Relaxed structures: Au3Cu

In Au3Cu, every Cu atom was replaced by Mg, Pd or Ag. Each began in the structure of Au3Cu, and the atoms and the lattice relaxed within its symmetry.

Au3Cu (I4/mmm), relaxed in LDA (VASP):
{"group": "I4/mmm", "cell": {"a": 3.928, "c": 7.974}, "sites": [["Au", "2b", 0, 0, 0.5], ["Au", "4d", 0, 0.5, 0.25], ["Cu", "2a", 0, 0, 0]]}

Au3Cu (I4/mmm), relaxed in r2SCAN+SOC (our DFT code):
{"group": "I4/mmm", "cell": {"a": 3.981, "c": 8.085}, "sites": [["Au", "2b", 0, 0, 0.5], ["Au", "4d", 0, 0.5, 0.25], ["Cu", "2a", 0, 0, 0]]}

Au3Cu (I4/mmm), relaxed in MS1 (VASP):
{"group": "I4/mmm", "cell": {"a": 3.942, "c": 8.038}, "sites": [["Au", "2b", 0, 0, 0.5], ["Au", "4d", 0, 0.5, 0.25], ["Cu", "2a", 0, 0, 0]]}

Au3Cu (I4/mmm), relaxed in vdW-DF (SIESTA):
{"group": "I4/mmm", "cell": {"a": 4.139, "c": 8.349}, "sites": [["Au", "2b", 0, 0, 0.5], ["Au", "4d", 0, 0.5, 0.25], ["Cu", "2a", 0, 0, 0]]}

Au3Mg (I4/mmm), relaxed in r2SCAN (our DFT code):
{"group": "I4/mmm", "cell": {"a": 4.095, "c": 8.255}, "sites": [["Au", "2b", 0, 0, 0.5], ["Au", "4d", 0, 0.5, 0.25], ["Mg", "2a", 0, 0, 0]]}

Au3Mg (I4/mmm), relaxed in PBEsol (our DFT code):
{"group": "I4/mmm", "cell": {"a": 4.052, "c": 8.249}, "sites": [["Au", "2b", 0, 0, 0.5], ["Au", "4d", 0, 0.5, 0.25], ["Mg", "2a", 0, 0, 0]]}

Au3Mg (I4/mmm), relaxed in LDA (VASP):
{"group": "I4/mmm", "cell": {"a": 4.013, "c": 8.196}, "sites": [["Au", "2b", 0, 0, 0.5], ["Au", "4d", 0, 0.5, 0.25], ["Mg", "2a", 0, 0, 0]]}

Au3Mg (I4/mmm), relaxed in r2SCAN+SOC (our DFT code):
{"group": "I4/mmm", "cell": {"a": 4.07, "c": 8.273}, "sites": [["Au", "2b", 0, 0, 0.5], ["Au", "4d", 0, 0.5, 0.25], ["Mg", "2a", 0, 0, 0]]}

Au3Mg (I4/mmm), relaxed in MS1 (VASP):
{"group": "I4/mmm", "cell": {"a": 4.022, "c": 8.281}, "sites": [["Au", "2b", 0, 0, 0.5], ["Au", "4d", 0, 0.5, 0.25], ["Mg", "2a", 0, 0, 0]]}

Au3Mg (I4/mmm), relaxed in HSE06 (our DFT code):
{"group": "I4/mmm", "cell": {"a": 4.108, "c": 8.249}, "sites": [["Au", "2b", 0, 0, 0.5], ["Au", "4d", 0, 0.5, 0.25], ["Mg", "2a", 0, 0, 0]]}

Au3Pd (I4/mmm), relaxed in r2SCAN (our DFT code):
{"group": "I4/mmm", "cell": {"a": 4.122, "c": 7.923}, "sites": [["Au", "2b", 0, 0, 0.5], ["Au", "4d", 0, 0.5, 0.25], ["Pd", "2a", 0, 0, 0]]}

Au3Pd (I4/mmm), relaxed in LDA (VASP):
{"group": "I4/mmm", "cell": {"a": 4.031, "c": 7.867}, "sites": [["Au", "2b", 0, 0, 0.5], ["Au", "4d", 0, 0.5, 0.25], ["Pd", "2a", 0, 0, 0]]}

Au3Pd (I4/mmm), relaxed in r2SCAN+SOC (our DFT code):
{"group": "I4/mmm", "cell": {"a": 4.101, "c": 7.939}, "sites": [["Au", "2b", 0, 0, 0.5], ["Au", "4d", 0, 0.5, 0.25], ["Pd", "2a", 0, 0, 0]]}

Au3Pd (I4/mmm), relaxed in MS1 (VASP):
{"group": "I4/mmm", "cell": {"a": 4.065, "c": 7.874}, "sites": [["Au", "2b", 0, 0, 0.5], ["Au", "4d", 0, 0.5, 0.25], ["Pd", "2a", 0, 0, 0]]}

Au3Pd (I4/mmm), relaxed in HSE06 (our DFT code):
{"group": "I4/mmm", "cell": {"a": 4.098, "c": 8.031}, "sites": [["Au", "2b", 0, 0, 0.5], ["Au", "4d", 0, 0.5, 0.25], ["Pd", "2a", 0, 0, 0]]}

Au3Ag (I4/mmm), relaxed in r2SCAN (our DFT code):
{"group": "I4/mmm", "cell": {"a": 4.111, "c": 8.266}, "sites": [["Ag", "2a", 0, 0, 0], ["Au", "2b", 0, 0, 0.5], ["Au", "4d", 0, 0.5, 0.25]]}

Au3Ag (I4/mmm), relaxed in PBEsol (our DFT code):
{"group": "I4/mmm", "cell": {"a": 4.071, "c": 8.155}, "sites": [["Ag", "2a", 0, 0, 0], ["Au", "2b", 0, 0, 0.5], ["Au", "4d", 0, 0.5, 0.25]]}

Au3Ag (I4/mmm), relaxed in LDA (VASP):
{"group": "I4/mmm", "cell": {"a": 4.037, "c": 8.093}, "sites": [["Ag", "2a", 0, 0, 0], ["Au", "2b", 0, 0, 0.5], ["Au", "4d", 0, 0.5, 0.25]]}

Au3Ag (I4/mmm), relaxed in r2SCAN+SOC (our DFT code):
{"group": "I4/mmm", "cell": {"a": 4.1, "c": 8.234}, "sites": [["Ag", "2a", 0, 0, 0], ["Au", "2b", 0, 0, 0.5], ["Au", "4d", 0, 0.5, 0.25]]}

Au3Ag (I4/mmm), relaxed in MS1 (VASP):
{"group": "I4/mmm", "cell": {"a": 4.064, "c": 8.177}, "sites": [["Ag", "2a", 0, 0, 0], ["Au", "2b", 0, 0, 0.5], ["Au", "4d", 0, 0.5, 0.25]]}

Au3Ag (I4/mmm), relaxed in HSE06 (our DFT code):
{"group": "I4/mmm", "cell": {"a": 4.11, "c": 8.317}, "sites": [["Ag", "2a", 0, 0, 0], ["Au", "2b", 0, 0, 0.5], ["Au", "4d", 0, 0.5, 0.25]]}

Au3Ag (I4/mmm), relaxed in vdW-DF (SIESTA):
{"group": "I4/mmm", "cell": {"a": 4.258, "c": 8.528}, "sites": [["Ag", "2a", 0, 0, 0], ["Au", "2b", 0, 0, 0.5], ["Au", "4d", 0, 0.5, 0.25]]}

Au3Pd (I4/mmm), held on the lattice of Au3Cu, relaxed in r2SCAN (our DFT code):
{"group": "I4/mmm", "cell": {"a": 3.999, "c": 8.081}, "sites": [["Au", "2b", 0, 0, 0.5], ["Au", "4d", 0, 0.5, 0.25], ["Pd", "2a", 0, 0, 0]]}

Au3Pd (I4/mmm), held on the lattice of Au3Cu, relaxed in PBEsol (our DFT code):
{"group": "I4/mmm", "cell": {"a": 3.959, "c": 8.027}, "sites": [["Au", "2b", 0, 0, 0.5], ["Au", "4d", 0, 0.5, 0.25], ["Pd", "2a", 0, 0, 0]]}

Au3Pd (I4/mmm), held on the lattice of Au3Cu, relaxed in LDA (VASP):
{"group": "I4/mmm", "cell": {"a": 3.927, "c": 7.975}, "sites": [["Au", "2b", 0, 0, 0.5], ["Au", "4d", 0, 0.5, 0.25], ["Pd", "2a", 0, 0, 0]]}

Au3Pd (I4/mmm), held on the lattice of Au3Cu, relaxed in r2SCAN+SOC (our DFT code):
{"group": "I4/mmm", "cell": {"a": 3.981, "c": 8.085}, "sites": [["Au", "2b", 0, 0, 0.5], ["Au", "4d", 0, 0.5, 0.25], ["Pd", "2a", 0, 0, 0]]}

Au3Pd (I4/mmm), held on the lattice of Au3Cu, relaxed in MS1 (VASP):
{"group": "I4/mmm", "cell": {"a": 3.941, "c": 8.039}, "sites": [["Au", "2b", 0, 0, 0.5], ["Au", "4d", 0, 0.5, 0.25], ["Pd", "2a", 0, 0, 0]]}

Au3Pd (I4/mmm), held on the lattice of Au3Cu, relaxed in HSE06 (our DFT code):
{"group": "I4/mmm", "cell": {"a": 4.0, "c": 8.157}, "sites": [["Au", "2b", 0, 0, 0.5], ["Au", "4d", 0, 0.5, 0.25], ["Pd", "2a", 0, 0, 0]]}
